Relaxed structures from a DFT study of Mg on Sc's site in Sc2O3 (Ia-3)

They can include metastable forms and reference structures, such as a clean host or a free molecule. Learned potentials proposed many of the starting structures, and made any amorphous part.

A periodic cell (MgO48Sc31, net moment 1 μB), relaxed in DD-RSH-CAM:
80
Lattice="0 0 -9.8336 0 9.8336 0 9.8336 0 0" pbc="T T T"
Sc 0.025 0.013 -9.818
Sc 7.386 2.112 -9.829
Sc 2.462 2.786 -9.825
Sc 4.912 4.909 -9.831
Sc 9.822 4.908 -9.83
O 3.545 1.246 -8.896
O 6.3 3.628 -8.888
O 1.369 6.198 -8.907
O 8.482 8.545 -8.893
O 4.089 8.25 -8.637
O 6.215 0.937 -8.467
O 8.895 1.385 -8.539
O 0.941 3.528 -8.54
O 3.616 3.955 -8.451
O 5.835 6.33 -8.532
O 1.382 8.871 -8.474
O 8.527 5.869 -8.449
Sc 4.896 2.429 -7.716
Sc 0.029 7.391 -7.731
Sc 7.731 0 -7.378
Sc 2.103 4.904 -7.376
Sc 7.025 4.905 -7.373
Mg 2.69 0.116 -7.297
Sc 9.829 2.462 -7.018
Sc 4.945 7.333 -6.928
O 1.251 0.987 -6.274
O 8.533 3.982 -6.297
O 3.626 5.829 -6.285
O 6.226 8.886 -6.294
O 3.96 1.421 -6.189
O 5.862 3.533 -6.209
O 0.952 6.303 -6.223
O 8.9 8.458 -6.218
O 8.428 1.299 -5.863
O 1.378 3.638 -5.856
O 3.54 8.529 -5.941
O 6.306 6.202 -5.842
Sc 4.886 0.013 -4.958
Sc 0.004 0.016 -4.931
Sc 2.45 2.111 -4.925
Sc 7.37 2.813 -4.916
Sc -0.001 4.924 -4.919
Sc 4.909 4.899 -4.902
Sc 2.463 7.039 -4.939
Sc 7.384 7.741 -4.91
O 6.289 1.298 -3.98
O 3.529 3.625 -3.962
O 8.45 6.218 -3.974
O 1.387 8.546 -3.989
O 0.934 1.384 -3.612
O 8.889 3.542 -3.619
O 3.972 6.307 -3.626
O 5.854 8.456 -3.63
O 3.613 0.937 -3.536
O 6.206 3.972 -3.525
O 1.294 5.868 -3.54
O 8.533 8.896 -3.539
Sc 4.906 2.459 -2.823
Sc 9.825 7.376 -2.83
Sc 2.102 0.008 -2.475
Sc 7.02 0.001 -2.474
Sc 2.804 4.917 -2.459
Sc 7.723 4.924 -2.455
Sc 9.832 2.46 -2.104
Sc 4.914 7.383 -2.112
O 8.538 0.943 -1.378
O 1.294 3.973 -1.378
O 6.209 5.869 -1.372
O 3.608 8.89 -1.381
O 5.86 1.397 -1.304
O 3.971 3.529 -1.29
O 8.892 6.303 -1.299
O 0.922 8.452 -1.314
O 1.383 1.293 -0.95
O 8.445 3.624 -0.945
O 3.528 6.21 -0.949
O 6.292 8.551 -0.942
Sc 4.92 0.077 -0.056
Sc 2.382 7.705 -0.066
Sc 7.381 7.035 0.001

A periodic cell (MgO48Sc31, charge +3), relaxed in DD-RSH-CAM:
80
Lattice="0 0 -9.8336 0 9.8336 0 9.8336 0 0" pbc="T T T"
O 3.62 1.375 -9.011
O 6.3 3.639 -8.908
O 8.534 8.556 -8.862
O 1.373 6.317 -8.837
O 8.882 1.415 -8.565
O 0.942 3.602 -8.574
O 5.88 6.308 -8.573
O 4.022 8.466 -8.599
O 6.229 0.962 -8.451
O 3.626 4.03 -8.46
O 8.53 5.849 -8.453
Sc 4.92 2.511 -7.757
O 1.316 9.03 -7.807
Mg 3.251 0.127 -7.592
Sc 9.741 7.282 -7.629
Sc 7.726 0.009 -7.39
Sc 2.115 4.934 -7.394
Sc 6.998 4.925 -7.401
Sc 4.956 7.321 -7.155
Sc 9.685 2.654 -7.125
O 1.635 9.359 -6.463
O 8.497 4.014 -6.308
O 3.605 5.982 -6.299
O 6.04 8.903 -6.316
O 3.889 1.39 -6.22
O 5.846 3.544 -6.219
O 0.892 6.204 -6.17
O 8.768 8.415 -6.159
O 2.81 8.663 -6.087
O 8.629 1.291 -5.902
O 1.349 3.45 -5.932
O 6.288 6.218 -5.903
Sc 4.986 0.145 -4.878
Sc 7.38 2.834 -4.922
Sc 9.795 4.893 -4.873
Sc 4.925 4.963 -4.932
Sc 2.343 6.942 -4.852
Sc 7.302 7.688 -4.899
Sc 2.558 2.198 -4.832
Sc 9.733 9.717 -4.79
O 6.339 1.315 -4.021
O 3.542 3.674 -3.976
O 8.439 6.207 -3.955
O 1.349 8.49 -3.861
O 0.985 1.343 -3.736
O 8.875 3.515 -3.634
O 6.216 3.993 -3.56
O 3.945 6.335 -3.639
O 5.817 8.51 -3.646
O 3.671 0.99 -3.505
O 1.26 5.82 -3.512
O 8.516 8.859 -3.483
Sc 4.951 2.518 -2.78
Sc 9.82 7.349 -2.739
Sc 7.022 0.012 -2.452
Sc 7.712 4.922 -2.452
Sc 2.136 0.001 -2.432
Sc 2.819 4.936 -2.443
Sc 0.019 2.491 -2.141
Sc 4.931 7.394 -2.139
O 8.555 0.956 -1.412
O 1.305 3.993 -1.407
O 6.217 5.885 -1.398
O 3.653 8.888 -1.409
O 5.904 1.418 -1.329
O 3.989 3.568 -1.311
O 8.883 6.31 -1.277
O 0.98 8.477 -1.134
O 1.371 1.317 -0.972
O 8.479 3.634 -0.961
O 6.345 8.562 -0.97
O 3.544 6.224 -0.95
Sc 4.966 0.037 -0.063
Sc 9.755 0.091 -0.079
Sc 7.369 2.152 -0.02
Sc 2.474 2.839 -0.024
Sc 4.936 4.921 -0.033
Sc 0.016 4.952 -0.03
Sc 7.399 7.05 -0.021
Sc 2.563 7.678 -0.028
